Relaxed structures: In8As3Sb5

The amount of Te in In8As3Sb5 was varied, by putting it in place of one Sb atom (site 3 of 3) in cells of 32 and 16 atoms. In each cell the atoms and the lattice relaxed.

In8As3Sb5 (P-1), relaxed in HSE06:
{"group": "P-1", "cell": {"a": 4.152, "b": 9.359, "c": 11.159, "alpha": 87.03, "beta": 79.73, "gamma": 77.98}, "sites": [["As", "1g", 0, 0.5, 0.5], ["As", "2i", 0.1306, 0.6163, 0.1342], ["In", "2i", 0.0497, 0.0822, 0.8127], ["In", "2i", 0.1793, 0.2049, 0.4268], ["In", "2i", 0.3135, 0.3337, 0.0312], ["In", "2i", 0.441, 0.4436, 0.6761], ["Sb", "1d", 0.5, 0, 0], ["Sb", "2i", 0.2514, 0.7482, 0.7662], ["Sb", "2i", 0.3798, 0.871, 0.3811]]}

Te substituting for Sb (site 3 of 3) in In8As3Sb5 (P-1), 10% Te, relaxed in PBEsol:
32
Lattice="0.0028 -8.2508 -0.0088 -9.0904 2.0655 0.0698 -0.4 -2.0742 -10.9538" pbc="T T T"
In -6.441 -6.198 -10.556
In -6.423 -2.085 -10.531
As -3.811 -6.181 -9.453
As -3.792 -2.079 -9.427
In -1.053 -6.226 -8.875
In -1.039 -2.04 -8.87
Sb -7.083 -8.271 -8.366
Sb -7.106 -4.139 -8.369
In -4.278 -8.259 -7.398
In -4.295 -4.134 -7.394
Sb -1.391 -4.125 -6.772
Sb -1.398 -8.246 -6.705
In -7.444 -6.213 -6.247
In -7.445 -2.062 -6.232
As -4.743 -6.192 -5.449
As -4.744 -2.067 -5.444
In -2.043 -6.172 -4.65
In -2.044 -2.072 -4.656
Sb -8.088 -4.139 -4.192
Sb -8.098 -0.009 -4.117
In -5.208 -4.126 -3.499
In -5.194 -0.001 -3.494
Sb -2.403 -4.114 -2.531
Sb -2.383 0.005 -2.52
In -8.433 -6.159 -2.022
In -8.45 -2.094 -2.018
As -5.697 -2.055 -1.462
As -5.675 -6.204 -1.444
In -3.066 -2.049 -0.357
In -3.045 -6.187 -0.341
Sb 0.002 -6.188 -0.007
Te 0.001 -2.063 -0.002

Te substituting for Sb (site 3 of 3) in In8As3Sb5 (P-1), 10% Te, relaxed in r2SCAN:
32
Lattice="-0.0019 -8.3253 -0.0098 -9.1729 2.0789 0.0773 -0.3968 -2.0944 -11.0509" pbc="T T T"
In -6.505 -6.252 -10.615
In -6.471 -2.097 -10.588
As -3.819 -6.256 -9.598
As -3.798 -2.114 -9.574
In -1.054 -6.287 -8.969
In -1.045 -2.061 -8.967
Sb -7.139 -8.355 -8.375
Sb -7.146 -4.177 -8.387
In -4.319 -8.334 -7.459
In -4.327 -4.168 -7.46
Sb -1.417 -4.17 -6.877
Sb -1.427 -8.33 -6.8
In -7.514 -6.266 -6.261
In -7.514 -2.084 -6.241
As -4.786 -6.252 -5.494
As -4.785 -2.089 -5.489
In -2.058 -6.237 -4.727
In -2.057 -2.094 -4.737
Sb -8.145 -4.173 -4.189
Sb -8.154 -0.008 -4.101
In -5.253 -4.169 -3.529
In -5.243 -0.01 -3.518
Sb -2.434 -4.149 -2.613
Sb -2.425 -0.002 -2.591
In -8.519 -6.216 -2.019
In -8.526 -2.117 -2.011
As -5.754 -6.247 -1.39
As -5.773 -2.064 -1.404
In -3.068 -6.251 -0.373
In -3.1 -2.081 -0.39
Sb -0.001 -6.244 -0.007
Te 0 -2.081 -0.002

Te substituting for Sb (site 3 of 3) in In8As3Sb5 (P-1), 10% Te, relaxed in HSE06:
32
Lattice="-0.0065 -8.2792 -0.0066 -9.1485 2.0622 0.1007 -0.368 -2.0787 -11.0613" pbc="T T T"
In -6.455 -6.211 -10.644
In -6.425 -2.085 -10.618
As -3.791 -6.223 -9.579
As -3.773 -2.102 -9.548
In -1.033 -6.251 -8.97
In -1.024 -2.047 -8.97
Sb -7.1 -8.312 -8.383
Sb -7.101 -4.155 -8.412
In -4.295 -8.291 -7.438
In -4.304 -4.147 -7.438
Sb -1.396 -4.147 -6.874
Sb -1.409 -8.279 -6.777
In -7.476 -6.234 -6.271
In -7.476 -2.074 -6.245
As -4.763 -6.218 -5.485
As -4.76 -2.078 -5.482
In -2.05 -6.201 -4.699
In -2.044 -2.082 -4.719
Sb -8.118 -4.156 -4.193
Sb -8.123 -0.009 -4.089
In -5.231 -4.144 -3.532
In -5.216 -0.009 -3.526
Sb -2.426 -4.124 -2.587
Sb -2.418 -0.001 -2.552
In -8.493 -6.184 -2.001
In -8.496 -2.109 -1.994
As -5.735 -6.212 -1.391
As -5.747 -2.054 -1.415
In -3.071 -6.225 -0.327
In -3.095 -2.071 -0.346
Sb -0.005 -6.209 -0.005
Te -0.002 -2.07 -0.002

Te substituting for Sb (site 3 of 3) in In8As3Sb5 (P-1), 20% Te, relaxed in PBEsol:
16
Lattice="0.0026 -4.1142 -0.0032 9.1088 -2.0623 -0.0684 0.4039 -2.0491 10.993" pbc="T T T"
Te 0.001 -2.057 -0.002
In 3.085 -2.058 0.353
As 5.749 -2.062 1.446
In 8.487 -6.177 2.051
Sb 2.422 -4.106 2.524
In 5.228 -4.115 3.508
Sb 8.124 -4.117 4.191
In 2.064 -2.052 4.657
As 4.756 -2.056 5.462
In 7.451 -6.173 6.264
Sb 1.391 -4.109 6.73
In 4.288 -4.111 7.413
Sb 7.094 -4.12 8.398
In 1.028 -2.048 8.87
As 3.766 -6.164 9.475
In 6.43 -6.168 10.568
